Relaxed structures: NbV

Biaxial strain was applied to NbV in the (010) plane. Positive strain is tensile. Indices refer to the conventional cell of the ordered crystal (Cmmm). On the cubic axes of the simpler crystal in which V and Nb aren't told apart, (010) is of the type {110}. The atoms and the rest of the lattice relaxed, so that the only stress is the imposed one.

NbV (Cmmm), -2.4% biaxial strain in the (010) plane, relaxed in PBE (VASP):
{"group": "Cmmm", "cell": {"a": 3.132, "b": 4.767, "c": 4.17}, "sites": [["Nb", "2c", 0, 0.5, 0.5], ["V", "2a", 0, 0, 0]]}

NbV (Cmmm), -1.2% biaxial strain in the (010) plane, relaxed in PBE (VASP):
{"group": "Cmmm", "cell": {"a": 3.17, "b": 4.705, "c": 4.222}, "sites": [["Nb", "2c", 0, 0.5, 0.5], ["V", "2a", 0, 0, 0]]}

NbV (Cmmm), +1.2% biaxial strain in the (010) plane, relaxed in PBE (VASP):
{"group": "Cmmm", "cell": {"a": 3.247, "b": 4.571, "c": 4.324}, "sites": [["Nb", "2c", 0, 0.5, 0.5], ["V", "2a", 0, 0, 0]]}

NbV (Cmmm), +2.4% biaxial strain in the (010) plane, relaxed in PBE (VASP):
{"group": "Cmmm", "cell": {"a": 3.286, "b": 4.496, "c": 4.376}, "sites": [["Nb", "2c", 0, 0.5, 0.5], ["V", "2a", 0, 0, 0]]}

NbV (Cmmm), +2.4% biaxial strain in the (010) plane, other dimensions held, relaxed in PBE (VASP):
{"group": "Cmmm", "cell": {"a": 3.286, "b": 4.637, "c": 4.376}, "sites": [["Nb", "2c", 0, 0.5, 0.5], ["V", "2a", 0, 0, 0]]}
